Crystal record: Hf2TaTiSi4 (Pm)

This crystal was built from Hf2ZrTiSi4 (Pm; itself made from TiSi by substitution) by replacing Zr by Ta.

PBEsol: plane-wave DFT, gave the structure
SevenNet-0: machine-learned potential, relaxed for itself

Computing times, on virtual CPUs of a shared Intel Xeon (Granite Rapids) server
Method | k-points | One run
PBEsol | 7×9×5 | 3.7 min on 1 CPU
r2SCAN+SOC | 7×9×5 | 11 min on 2 CPUs
SevenNet-0 | n/a | under 1 s on 1 CPU
One run is the wall time to compute the 8-atom cell from scratch, at fixed geometry with those k-points, plus any analysis of its bands, orbitals and charges, which differs between methods.

The density of states is a broadened average over interpolated bands, and can be 20% or more from the value at the Fermi level itself.

Formation energy (eV/atom): PBEsol gives −0.773, SevenNet-0 gives −0.757
Volume per atom (Å³): PBEsol gives 15.70, SevenNet-0 gives 16.20
Bulk modulus (GPa): SevenNet-0 gives 157
Density of states at E_F (states/eV per atom): PBEsol gives 0.42

It has no band gap in PBEsol, and the states at the Fermi level are mainly Hf d, Ti d and Ta d.

At 0 K, SevenNet-0 finds no imaginary vibration in a supercell of 64 atoms.

The crystal is monoclinic, Pm (No. 6), with a = 5.097 Å, b = 3.709 Å, c = 6.642 Å, β = 90.0°. Its sites are Si 1b (0.865, 1/2, 0.542), 1a (0.142, 0, 0.452), 1a (0.354, 0, 0.961), 1b (0.639, 1/2, 0.044); Ti 1b (0.125, 1/2, 0.175); Ta 1b (0.377, 1/2, 0.676); Hf 1a (0.628, 0, 0.326), 1a (0.871, 0, 0.824).